Relaxed structures: Ca5Au2Sn

In Ca5Au2Sn, one Au atom in 8 was replaced by Zn or Pt. All runs used one cell of 32 atoms, in which the atoms and the lattice relaxed.

Ca5Au2Sn (Fmmm), relaxed in r2SCAN:
{"group": "Fmmm", "cell": {"a": 11.23, "b": 11.24, "c": 14.774}, "sites": [["Au", "8g", 0.1247, 0, 0], ["Au", "8h", 0, 0.1248, 0.5], ["Ca", "8e", 0.25, 0.25, 0], ["Ca", "16m", 0, 0.1735, 0.1403], ["Ca", "16n", 0.1735, 0, 0.3597], ["Sn", "8f", 0.25, 0.25, 0.25]]}

Ca5Au2Sn (Fmmm), relaxed in PBEsol:
{"group": "Fmmm", "cell": {"a": 11.138, "b": 11.147, "c": 14.545}, "sites": [["Au", "8g", 0.126, 0, 0], ["Au", "8h", 0, 0.126, 0.5], ["Ca", "8e", 0.25, 0.25, 0], ["Ca", "16m", 0, 0.1714, 0.1405], ["Ca", "16n", 0.1715, 0, 0.3596], ["Sn", "8f", 0.25, 0.25, 0.25]]}

Zn substituting for Au in Ca5Au2Sn (Fmmm), 1 in 8, relaxed in r2SCAN:
{"group": "Cmm2", "cell": {"a": 11.233, "b": 14.912, "c": 11.182}, "sites": [["Au", "2a", 0, 0, 0.6255], ["Au", "2a", 0, 0, 0.8745], ["Au", "2b", 0, 0.5, 0.3662], ["Au", "4d", 0.1241, 0, 0.2497], ["Au", "4d", 0.1244, 0.5, 0.7507], ["Ca", "4d", 0.2479, 0, 0.9997], ["Ca", "4d", 0.249, 0.5, 0.4995], ["Ca", "4e", 0, 0.1395, 0.4254], ["Ca", "4e", 0, 0.141, 0.0754], ["Ca", "4e", 0, 0.3593, 0.9231], ["Ca", "4e", 0, 0.3607, 0.5741], ["Ca", "8f", 0.1746, 0.1402, 0.7498], ["Ca", "8f", 0.1769, 0.3585, 0.2507], ["Sn", "4c", 0.25, 0.25, 0], ["Sn", "4c", 0.25, 0.25, 0.5], ["Zn", "2b", 0, 0.5, 0.1361]]}

Zn substituting for Au in Ca5Au2Sn (Fmmm), 1 in 8, relaxed in PBEsol:
{"group": "Cmm2", "cell": {"a": 11.147, "b": 14.652, "c": 11.093}, "sites": [["Au", "2a", 0, 0, 0.6242], ["Au", "2a", 0, 0, 0.876], ["Au", "2b", 0, 0.5, 0.3667], ["Au", "4d", 0.1255, 0, 0.2498], ["Au", "4d", 0.1256, 0.5, 0.7506], ["Ca", "4d", 0.248, 0, 0.9999], ["Ca", "4d", 0.2492, 0.5, 0.4994], ["Ca", "4e", 0, 0.1399, 0.4231], ["Ca", "4e", 0, 0.1412, 0.0779], ["Ca", "4e", 0, 0.359, 0.9206], ["Ca", "4e", 0, 0.3606, 0.5758], ["Ca", "8f", 0.1722, 0.1404, 0.75], ["Ca", "8f", 0.1743, 0.3581, 0.251], ["Sn", "4c", 0.25, 0.25, 0], ["Sn", "4c", 0.25, 0.25, 0.5007], ["Zn", "2b", 0, 0.5, 0.1332]]}

Zn substituting for Au in Ca5Au2Sn (Fmmm), 1 in 8, relaxed in HSE06:
{"group": "Cmm2", "cell": {"a": 11.264, "b": 15.194, "c": 11.21}, "sites": [["Au", "2a", 0, 0, 0.6261], ["Au", "2a", 0, 0, 0.8736], ["Au", "2b", 0, 0.5, 0.3667], ["Au", "4d", 0.1234, 0, 0.2496], ["Au", "4d", 0.1237, 0.5, 0.7507], ["Ca", "4d", 0.2473, 0, 0.9994], ["Ca", "4d", 0.2492, 0.5, 0.4994], ["Ca", "4e", 0, 0.1403, 0.4259], ["Ca", "4e", 0, 0.1417, 0.0749], ["Ca", "4e", 0, 0.3586, 0.9232], ["Ca", "4e", 0, 0.3602, 0.5735], ["Ca", "8f", 0.1753, 0.1407, 0.7497], ["Ca", "8f", 0.1777, 0.3579, 0.251], ["Sn", "4c", 0.25, 0.25, 0.0001], ["Sn", "4c", 0.25, 0.25, 0.5001], ["Zn", "2b", 0, 0.5, 0.1374]]}

Zn substituting for Au in Ca5Au2Sn (Fmmm), 1 in 8, relaxed in HSEsol:
{"group": "Cmm2", "cell": {"a": 11.133, "b": 15.04, "c": 11.085}, "sites": [["Au", "2a", 0, 0, 0.6267], ["Au", "2a", 0, 0, 0.8732], ["Au", "2b", 0, 0.5, 0.3662], ["Au", "4d", 0.123, 0, 0.2496], ["Au", "4d", 0.123, 0.5, 0.7507], ["Ca", "4d", 0.2473, 0, 0.9994], ["Ca", "4d", 0.2492, 0.5, 0.4994], ["Ca", "4e", 0, 0.14, 0.4263], ["Ca", "4e", 0, 0.1414, 0.0745], ["Ca", "4e", 0, 0.3588, 0.9234], ["Ca", "4e", 0, 0.3604, 0.5729], ["Ca", "8f", 0.1758, 0.1404, 0.7498], ["Ca", "8f", 0.1781, 0.3582, 0.2511], ["Sn", "4c", 0.25, 0.25, 0.0003], ["Sn", "4c", 0.25, 0.25, 0.5001], ["Zn", "2b", 0, 0.5, 0.1372]]}

Pt substituting for Au in Ca5Au2Sn (Fmmm), 1 in 8, relaxed in r2SCAN:
{"group": "Cmm2", "cell": {"a": 11.237, "b": 14.704, "c": 11.214}, "sites": [["Au", "2a", 0, 0, 0.6243], ["Au", "2a", 0, 0, 0.8746], ["Au", "2b", 0, 0.5, 0.3746], ["Au", "4d", 0.125, 0, 0.25], ["Au", "4d", 0.125, 0.5, 0.7496], ["Ca", "4d", 0.2461, 0.5, 0.002], ["Ca", "4d", 0.2499, 0, 0.4992], ["Ca", "4e", 0, 0.1392, 0.0756], ["Ca", "4e", 0, 0.1407, 0.4223], ["Ca", "4e", 0, 0.3597, 0.5782], ["Ca", "4e", 0, 0.3632, 0.93], ["Ca", "8f", 0.1701, 0.3614, 0.2469], ["Ca", "8f", 0.1731, 0.14, 0.7502], ["Pt", "2b", 0, 0.5, 0.1272], ["Sn", "4c", 0.25, 0.25, 0.499], ["Sn", "4c", 0.25, 0.25, 0.9995]]}

Pt substituting for Au in Ca5Au2Sn (Fmmm), 1 in 8, relaxed in PBEsol:
{"group": "Cmm2", "cell": {"a": 11.138, "b": 14.491, "c": 11.117}, "sites": [["Au", "2a", 0, 0, 0.6231], ["Au", "2a", 0, 0, 0.8759], ["Au", "2b", 0, 0.5, 0.3761], ["Au", "4d", 0.1262, 0, 0.25], ["Au", "4d", 0.1263, 0.5, 0.7497], ["Ca", "4d", 0.2464, 0.5, 0.0018], ["Ca", "4d", 0.25, 0, 0.4992], ["Ca", "4e", 0, 0.1394, 0.0776], ["Ca", "4e", 0, 0.1408, 0.4204], ["Ca", "4e", 0, 0.3595, 0.5803], ["Ca", "4e", 0, 0.3631, 0.9284], ["Ca", "8f", 0.1683, 0.3613, 0.2467], ["Ca", "8f", 0.1712, 0.1402, 0.7501], ["Pt", "2b", 0, 0.5, 0.1264], ["Sn", "4c", 0.25, 0.25, 0.4987], ["Sn", "4c", 0.25, 0.25, 0.9994]]}

Pt substituting for Au in Ca5Au2Sn (Fmmm), 1 in 8, relaxed in HSE06:
{"group": "Cmm2", "cell": {"a": 11.288, "b": 14.906, "c": 11.254}, "sites": [["Au", "2a", 0, 0, 0.6251], ["Au", "2a", 0, 0, 0.8738], ["Au", "2b", 0, 0.5, 0.3734], ["Au", "4d", 0.1241, 0, 0.25], ["Au", "4d", 0.1242, 0.5, 0.7495], ["Ca", "4d", 0.2457, 0.5, 0.0022], ["Ca", "4d", 0.25, 0, 0.4992], ["Ca", "4e", 0, 0.1399, 0.0751], ["Ca", "4e", 0, 0.1414, 0.4228], ["Ca", "4e", 0, 0.359, 0.5776], ["Ca", "4e", 0, 0.3628, 0.9308], ["Ca", "8f", 0.1703, 0.3609, 0.2468], ["Ca", "8f", 0.1735, 0.1407, 0.7503], ["Pt", "2b", 0, 0.5, 0.1276], ["Sn", "4c", 0.25, 0.25, 0.4991], ["Sn", "4c", 0.25, 0.25, 0.9994]]}

Pt substituting for Au in Ca5Au2Sn (Fmmm), 1 in 8, relaxed in HSEsol:
{"group": "Cmm2", "cell": {"a": 11.161, "b": 14.748, "c": 11.131}, "sites": [["Au", "2a", 0, 0, 0.6254], ["Au", "2a", 0, 0, 0.8734], ["Au", "2b", 0, 0.5, 0.3733], ["Au", "4d", 0.1237, 0, 0.2501], ["Au", "4d", 0.1239, 0.5, 0.7496], ["Ca", "4d", 0.2459, 0.5, 0.0021], ["Ca", "4d", 0.2499, 0, 0.4993], ["Ca", "4e", 0, 0.1396, 0.0748], ["Ca", "4e", 0, 0.1412, 0.423], ["Ca", "4e", 0, 0.3592, 0.5774], ["Ca", "4e", 0, 0.3629, 0.9308], ["Ca", "8f", 0.1707, 0.3612, 0.2469], ["Ca", "8f", 0.1738, 0.1404, 0.7503], ["Pt", "2b", 0, 0.5, 0.1279], ["Sn", "4c", 0.25, 0.25, 0.499], ["Sn", "4c", 0.25, 0.25, 0.9995]]}
